Relaxed structures: InGaY4N6

In InGaY4N6, every N atom was replaced by P, As or Sb. Each began in the structure of InGaY4N6, and the atoms and the lattice relaxed within its symmetry.

InGaY4P6 (Cm), relaxed in PBEsol:
{"group": "Cm", "cell": {"a": 13.953, "b": 4.353, "c": 10.056, "beta": 90.33}, "sites": [["Ga", "2a", 0.1104, 0, 0.7731], ["In", "2a", 0.2159, 0.5, 0.0568], ["P", "2a", 0.0396, 0.5, 0.838], ["P", "2a", 0.0962, 0.5, 0.2439], ["P", "2a", 0.1826, 0, 0.5564], ["P", "2a", 0.2507, 0, 0.933], ["P", "2a", 0.3743, 0.5, 0.2057], ["P", "2a", 0.4116, 0.5, 0.5785], ["Y", "2a", 0.0296, 0, 0.3749], ["Y", "2a", 0.253, 0.5, 0.4234], ["Y", "2a", 0.3584, 0, 0.7031], ["Y", "2a", 0.4377, 0, 0.0732]]}

InGaY4As6 (Cm), relaxed in PBEsol:
{"group": "Cm", "cell": {"a": 14.314, "b": 4.525, "c": 10.308, "beta": 90.4}, "sites": [["As", "2a", 0.0394, 0.5, 0.8372], ["As", "2a", 0.0959, 0.5, 0.2468], ["As", "2a", 0.1837, 0, 0.5537], ["As", "2a", 0.252, 0, 0.9345], ["As", "2a", 0.3742, 0.5, 0.2049], ["As", "2a", 0.4138, 0.5, 0.582], ["Ga", "2a", 0.1097, 0, 0.7724], ["In", "2a", 0.2127, 0.5, 0.054], ["Y", "2a", 0.0297, 0, 0.3741], ["Y", "2a", 0.254, 0.5, 0.4235], ["Y", "2a", 0.3572, 0, 0.7021], ["Y", "2a", 0.4376, 0, 0.0749]]}

InGaY4Sb6 (Cm), relaxed in PBEsol:
{"group": "Cm", "cell": {"a": 15.311, "b": 4.778, "c": 11.01, "beta": 90.43}, "sites": [["Ga", "2a", 0.1226, 0, 0.7814], ["In", "2a", 0.1716, 0.5, 0.0128], ["Sb", "2a", 0.0358, 0.5, 0.8222], ["Sb", "2a", 0.1084, 0.5, 0.2508], ["Sb", "2a", 0.181, 0, 0.5517], ["Sb", "2a", 0.2611, 0, 0.9576], ["Sb", "2a", 0.373, 0.5, 0.2027], ["Sb", "2a", 0.4211, 0.5, 0.5929], ["Y", "2a", 0.0296, 0, 0.3715], ["Y", "2a", 0.2621, 0.5, 0.4262], ["Y", "2a", 0.3461, 0, 0.7066], ["Y", "2a", 0.4475, 0, 0.0834]]}
